Relaxed structures: InSbTe3

In a sheet of InSbTe3, one Te atom in 12 (next to 3 In and 3 Sb) was replaced by Cl, As or Bi. All runs used one cell of 20 atoms, in which the atoms and the in-plane lattice relaxed.

Cl substituting for Te (next to 3 In and 3 Sb) in a sheet of InSbTe3, 1 in 12, relaxed in PBE (VASP):
20
Lattice="-4.3199 7.4013 0 -4.3199 -7.4013 0 0 0 20.2055" pbc="T T F"
Te -6.48 -2.254 6.392
Te -4.314 -6.087 6.518
Te -2.16 -2.503 6.549
Te -4.326 1.314 6.518
In -4.426 -3.558 8.076
Sb -6.48 0.071 8.073
In -4.214 3.843 8.076
Sb -2.16 -0.009 8.164
Te -2.16 2.597 10.044
Te -4.269 -1.325 10.129
Te -4.371 6.076 10.129
Cl -6.48 2.592 10.212
Sb -4.326 -6.073 12.103
In -6.48 -2.436 12.075
In -2.16 -2.362 12.076
Sb -4.314 1.328 12.103
Te -4.282 -3.62 13.687
Te -6.48 0.052 13.727
Te -2.16 0.177 13.719
Te -4.358 3.781 13.687

As substituting for Te (next to 3 In and 3 Sb) in a sheet of InSbTe3, 1 in 12, relaxed in PBE (VASP):
20
Lattice="-4.2609 7.3662 0 -4.2609 -7.3662 0 0 0 20.2055" pbc="T T F"
Te -4.25 -6.1 6.471
Te -2.13 -2.369 6.459
Te -4.272 1.266 6.471
Te -6.391 -2.388 6.733
Sb -2.13 0.043 8.097
In -4.13 -3.68 8.19
In -4.391 3.687 8.19
Sb -6.391 0.107 8.265
Te -4.285 -1.205 10.138
Te -2.13 2.625 10.104
As -6.391 2.786 10.057
Te -4.237 6.161 10.138
Sb -4.199 -6.002 11.953
In -2.13 -2.551 12.044
Sb -4.322 1.364 11.953
In -6.391 -2.393 12.128
Te -2.13 0.068 13.521
Te -4.271 -3.626 13.719
Te -6.391 0.111 13.703
Te -4.251 3.74 13.719

Bi substituting for Te (next to 3 In and 3 Sb) in a sheet of InSbTe3, 1 in 12, relaxed in PBE (VASP):
20
Lattice="-4.3194 7.3733 0 -4.3194 -7.3733 0 0 0 20.2055" pbc="T T F"
Te -4.347 -6.178 6.416
Te -2.16 -2.355 6.377
Te -4.292 1.195 6.416
Te -6.479 -2.299 6.61
In -4.294 -3.69 7.961
In -4.345 3.683 7.961
Sb -2.16 0.024 8.074
Sb -6.479 0.089 8.32
Te -4.368 -1.187 10.136
Te -2.16 2.619 10.093
Bi -6.479 2.97 10.068
Te -4.271 6.186 10.136
Sb -4.264 -6.038 11.972
Sb -4.375 1.336 11.972
In -6.479 -2.41 12.102
In -2.16 -2.547 12.482
Te -2.16 0.119 13.604
Te -6.479 0.086 13.7
Te -4.438 -3.67 13.828
Te -4.201 3.703 13.828
